Relaxed structures: CuBS2

In CuBS2, a fraction x of the Cu atoms was replaced by Au. Every composition used one cell of 8 atoms with 2 of these sites, and the atoms and the lattice relaxed.

CuBS2 (P21), relaxed in r2SCAN (VASP):
{"group": "P2_1", "cell": {"a": 3.921, "b": 4.744, "c": 6.795, "beta": 92.23}, "sites": [["B", "2a", 0.0814, 0.1497, 0.6291], ["Cu", "2a", 0.2227, 0.0085, 0.1452], ["S", "2a", 0.1959, 0.3351, 0.3976], ["S", "2a", 0.2687, 0.2625, 0.8603]]}

CuAuB2S4 (P1), relaxed in PBEsol (VASP):
8
Lattice="-0.0772 0.0046 -4.1247 0.0208 4.6461 -0.0051 6.7983 0.0296 0.0563" pbc="T T T"
B 2.411 3.173 -3.92
S 4.006 3.971 -3.27
Cu 5.645 2.327 -3.222
S 0.881 3.308 -2.887
S 5.823 1.273 -1.095
S 2.807 1.678 -0.895
Au 1.089 4.576 -0.782
B 4.316 0.792 -0.227

AuBS2 (P21), relaxed in PBEsol (VASP):
{"group": "P2_1", "cell": {"a": 4.3, "b": 4.699, "c": 6.9, "beta": 92.3}, "sites": [["Au", "2a", 0.1927, 0.9741, 0.1638], ["B", "2a", 0.0464, 0.1849, 0.6343], ["S", "2a", 0.2059, 0.3675, 0.4153], ["S", "2a", 0.2995, 0.2293, 0.8561]]}
